Relaxed structures: W3MoC4

The outermost plane of Mo on both faces of a (100) film of W3MoC4 was replaced by V, Cr or Nb. The film has 40 atoms in its cell. They relaxed, at the in-plane lattice that an earlier step gave it.

A (100) film of W3MoC4, about 7 Å thick ({11-20} on the underlying hexagonal axes), relaxed in PBEsol:
40
Lattice="5.0151 0 0 0 11.2874 0 0 0 18.7944" pbc="T T F"
Mo 2.594 0 6.593
W 2.608 2.824 6.609
W 2.608 5.644 6.61
W 2.608 8.464 6.609
C 4.057 1.406 6.665
C 4.07 4.235 6.656
C 4.07 7.053 6.656
C 4.057 9.881 6.665
C 1.66 1.409 7.937
W 0.011 2.825 7.945
C 1.673 4.233 7.943
C 1.673 7.054 7.943
W 0.011 8.462 7.945
C 1.66 9.878 7.937
W 0.009 0 7.954
Mo 0.01 5.644 7.95
Mo 2.511 0 9.397
C 4.196 1.414 9.397
W 2.52 2.817 9.397
C 4.194 4.231 9.397
W 2.526 5.644 9.397
C 4.194 7.056 9.397
W 2.52 8.47 9.397
C 4.196 9.874 9.397
W 0.009 0 10.841
W 0.011 2.825 10.849
Mo 0.01 5.644 10.844
W 0.011 8.462 10.849
C 1.66 1.409 10.857
C 1.673 4.233 10.852
C 1.673 7.054 10.852
C 1.66 9.878 10.857
C 4.057 1.406 12.129
C 4.07 4.235 12.139
C 4.07 7.053 12.139
C 4.057 9.881 12.129
Mo 2.594 0 12.201
W 2.608 2.824 12.186
W 2.608 5.644 12.184
W 2.608 8.464 12.186

A (100) film of W3MoC4, about 7 Å thick ({11-20} on the underlying hexagonal axes), relaxed in r2SCAN:
40
Lattice="5.0151 0 0 0 11.2874 0 0 0 18.7944" pbc="T T F"
Mo 2.593 0 6.568
C 4.062 1.407 6.641
W 2.609 2.825 6.589
C 4.076 4.233 6.631
W 2.611 5.644 6.591
C 4.076 7.055 6.631
W 2.609 8.462 6.589
C 4.062 9.881 6.641
W 0.006 0 7.945
C 1.656 1.411 7.923
W 0.009 2.826 7.937
C 1.673 4.232 7.93
Mo 0.01 5.644 7.941
C 1.673 7.055 7.93
W 0.009 8.462 7.937
C 1.656 9.877 7.923
Mo 2.506 0 9.397
C 4.193 1.414 9.397
W 2.516 2.817 9.397
C 4.192 4.229 9.397
W 2.524 5.644 9.397
C 4.192 7.059 9.397
W 2.516 8.47 9.397
C 4.193 9.873 9.397
W 0.006 0 10.849
C 1.656 1.411 10.871
W 0.009 2.826 10.857
C 1.673 4.232 10.865
Mo 0.01 5.644 10.854
C 1.673 7.055 10.865
W 0.009 8.462 10.857
C 1.656 9.877 10.871
Mo 2.593 0 12.227
C 4.062 1.407 12.154
W 2.609 2.825 12.206
C 4.076 4.233 12.163
W 2.611 5.644 12.204
C 4.076 7.055 12.163
W 2.609 8.462 12.206
C 4.062 9.881 12.154

A (100) film of W3MoC4, about 7 Å thick ({11-20} on the underlying hexagonal axes), with V for the outermost Mo, relaxed in PBEsol:
40
Lattice="5.0151 0 0 0 11.2874 0 0 0 18.6095" pbc="T T F"
W 2.609 2.814 6.521
W 2.611 5.644 6.522
W 2.609 8.474 6.521
V 2.644 0 6.575
C 4.028 1.388 6.604
C 4.062 4.229 6.564
C 4.062 7.059 6.564
C 4.028 9.899 6.604
C 1.668 1.401 7.831
C 1.672 4.229 7.849
C 1.672 7.058 7.849
C 1.668 9.887 7.831
W 0 0 7.854
W 0.013 2.822 7.85
Mo 0.011 5.644 7.857
W 0.013 8.466 7.85
Mo 2.521 0 9.305
C 4.2 1.411 9.305
W 2.513 2.813 9.305
C 4.199 4.23 9.305
W 2.529 5.644 9.305
C 4.199 7.057 9.305
W 2.513 8.474 9.305
C 4.2 9.876 9.305
W 0 0 10.755
C 1.668 1.401 10.779
W 0.013 2.822 10.759
C 1.672 4.229 10.761
Mo 0.011 5.644 10.752
C 1.672 7.058 10.761
W 0.013 8.466 10.759
C 1.668 9.887 10.779
V 2.644 0 12.035
C 4.028 1.388 12.006
C 4.062 4.229 12.045
C 4.062 7.059 12.045
C 4.028 9.899 12.006
W 2.609 2.814 12.089
W 2.611 5.644 12.088
W 2.609 8.474 12.089

A (100) film of W3MoC4, about 7 Å thick ({11-20} on the underlying hexagonal axes), with V for the outermost Mo, relaxed in r2SCAN:
40
Lattice="5.0151 0 0 0 11.2874 0 0 0 18.6095" pbc="T T F"
W 2.609 2.816 6.502
C 4.065 4.227 6.541
W 2.614 5.644 6.502
C 4.065 7.061 6.541
W 2.609 8.472 6.502
V 2.652 0 6.552
C 4.033 1.389 6.575
C 4.033 9.898 6.575
W 5.011 0 7.846
C 1.662 1.401 7.814
W 0.012 2.822 7.841
C 1.673 4.228 7.836
Mo 0.01 5.644 7.848
C 1.673 7.059 7.836
W 0.012 8.465 7.841
C 1.662 9.886 7.814
Mo 2.518 0 9.305
C 4.199 1.412 9.305
W 2.509 2.813 9.305
C 4.197 4.228 9.305
W 2.527 5.644 9.305
C 4.197 7.059 9.305
W 2.509 8.474 9.305
C 4.199 9.876 9.305
W 5.011 0 10.764
C 1.662 1.401 10.796
W 0.012 2.822 10.768
C 1.673 4.228 10.774
Mo 0.01 5.644 10.761
C 1.673 7.059 10.774
W 0.012 8.465 10.768
C 1.662 9.886 10.796
C 4.033 1.389 12.034
C 4.033 9.898 12.034
V 2.652 0 12.057
W 2.609 2.816 12.108
C 4.065 4.227 12.069
W 2.614 5.644 12.108
C 4.065 7.061 12.069
W 2.609 8.472 12.108

A (100) film of W3MoC4, about 7 Å thick ({11-20} on the underlying hexagonal axes), with Cr for the outermost Mo, spin-polarized, relaxed in PBEsol:
40
Lattice="5.0151 0 0 0 11.2874 0 0 0 18.6095" pbc="T T F"
W 2.609 2.789 6.52
W 2.608 5.644 6.519
W 2.609 8.498 6.52
C 4.013 1.36 6.612
C 4.053 4.221 6.564
C 4.053 7.066 6.564
C 4.013 9.928 6.612
Cr 2.648 0 6.657
C 1.674 1.394 7.84
W 0.01 2.816 7.846
C 1.673 4.226 7.846
C 1.673 7.061 7.846
W 0.01 8.472 7.846
C 1.674 9.893 7.84
W 0.024 0 7.863
Mo 0.011 5.644 7.854
Mo 2.528 0 9.305
C 4.207 1.416 9.305
W 2.52 2.814 9.305
C 4.198 4.23 9.305
W 2.527 5.644 9.305
C 4.198 7.057 9.305
W 2.52 8.473 9.305
C 4.207 9.871 9.305
W 0.024 0 10.747
C 1.674 1.394 10.769
W 0.01 2.816 10.763
C 1.673 4.226 10.763
Mo 0.011 5.644 10.756
C 1.673 7.061 10.763
W 0.01 8.472 10.763
C 1.674 9.893 10.769
Cr 2.648 0 11.953
C 4.013 1.36 11.998
C 4.053 4.221 12.046
C 4.053 7.066 12.046
C 4.013 9.928 11.998
W 2.609 2.789 12.089
W 2.608 5.644 12.091
W 2.609 8.498 12.089

A (100) film of W3MoC4, about 7 Å thick ({11-20} on the underlying hexagonal axes), with Cr for the outermost Mo, spin-polarized, relaxed in r2SCAN (doubtful):
40
Lattice="5.0151 0 0 0 11.2874 0 0 0 18.6095" pbc="T T F"
W 2.611 2.801 6.497
C 4.057 4.225 6.536
W 2.613 5.644 6.506
C 4.057 7.062 6.536
W 2.611 8.486 6.497
Cr 2.642 0 6.605
C 4.034 1.391 6.563
C 4.034 9.897 6.563
W 0.01 0 7.841
C 1.664 1.403 7.838
W 0.014 2.823 7.835
C 1.672 4.226 7.839
Mo 0.012 5.644 7.845
C 1.672 7.062 7.839
W 0.014 8.465 7.835
C 1.664 9.885 7.838
Mo 2.512 0 9.305
C 4.201 1.41 9.305
W 2.512 2.809 9.305
C 4.195 4.227 9.305
W 2.525 5.644 9.305
C 4.195 7.06 9.305
W 2.512 8.478 9.305
C 4.201 9.877 9.305
W 0.01 0 10.768
C 1.664 1.403 10.771
W 0.014 2.823 10.774
C 1.672 4.226 10.771
Mo 0.012 5.644 10.764
C 1.672 7.062 10.771
W 0.014 8.465 10.774
C 1.664 9.885 10.771
Cr 2.642 0 12.004
C 4.034 1.391 12.046
C 4.034 9.897 12.046
W 2.611 2.801 12.112
C 4.057 4.225 12.074
W 2.613 5.644 12.103
C 4.057 7.062 12.074
W 2.611 8.486 12.112

A (100) film of W3MoC4, about 7 Å thick ({11-20} on the underlying hexagonal axes), with Nb for the outermost Mo, relaxed in PBEsol:
40
Lattice="5.0151 0 0 0 11.2874 0 0 0 18.6095" pbc="T T F"
Nb 2.576 0 6.382
W 2.611 2.847 6.52
W 2.607 5.644 6.522
W 2.611 8.44 6.52
C 4.074 1.433 6.568
C 4.076 4.243 6.561
C 4.076 7.044 6.561
C 4.074 9.855 6.568
W 4.998 0 7.849
C 1.663 1.411 7.834
C 1.663 9.877 7.834
W 0.013 2.828 7.854
C 1.67 4.236 7.855
Mo 0.012 5.644 7.86
C 1.67 7.052 7.855
W 0.013 8.459 7.854
Mo 2.503 0 9.305
C 4.192 1.403 9.305
W 2.515 2.816 9.305
C 4.194 4.232 9.305
W 2.529 5.644 9.305
C 4.194 7.056 9.305
W 2.515 8.472 9.305
C 4.192 9.885 9.305
Mo 0.012 5.644 10.75
W 4.998 0 10.76
C 1.663 1.411 10.775
W 0.013 2.828 10.756
C 1.67 4.236 10.754
C 1.67 7.052 10.754
W 0.013 8.459 10.756
C 1.663 9.877 10.775
C 4.074 1.433 12.042
C 4.076 4.243 12.049
C 4.076 7.044 12.049
C 4.074 9.855 12.042
W 2.611 2.847 12.089
W 2.607 5.644 12.088
W 2.611 8.44 12.089
Nb 2.576 0 12.228

A (100) film of W3MoC4, about 7 Å thick ({11-20} on the underlying hexagonal axes), with Nb for the outermost Mo, relaxed in r2SCAN:
40
Lattice="5.0151 0 0 0 11.2874 0 0 0 18.6095" pbc="T T F"
Nb 2.582 0 6.351
C 4.083 1.437 6.54
W 2.611 2.85 6.498
C 4.079 4.242 6.535
W 2.607 5.644 6.501
C 4.079 7.045 6.535
W 2.611 8.437 6.498
C 4.083 9.851 6.54
W 4.995 0 7.839
C 1.659 1.411 7.817
W 0.011 2.828 7.844
C 1.669 4.234 7.842
Mo 0.011 5.644 7.849
C 1.669 7.053 7.842
W 0.011 8.46 7.844
C 1.659 9.876 7.817
Mo 2.499 0 9.305
C 4.192 1.401 9.305
W 2.511 2.815 9.305
C 4.19 4.23 9.305
W 2.526 5.644 9.305
C 4.19 7.057 9.305
W 2.511 8.472 9.305
C 4.192 9.886 9.305
W 4.995 0 10.771
C 1.659 1.411 10.793
W 0.011 2.828 10.765
C 1.669 4.234 10.768
Mo 0.011 5.644 10.76
C 1.669 7.053 10.768
W 0.011 8.46 10.765
C 1.659 9.876 10.793
C 4.083 1.437 12.07
W 2.611 2.85 12.112
C 4.079 4.242 12.074
W 2.607 5.644 12.109
C 4.079 7.045 12.074
W 2.611 8.437 12.112
C 4.083 9.851 12.07
Nb 2.582 0 12.258
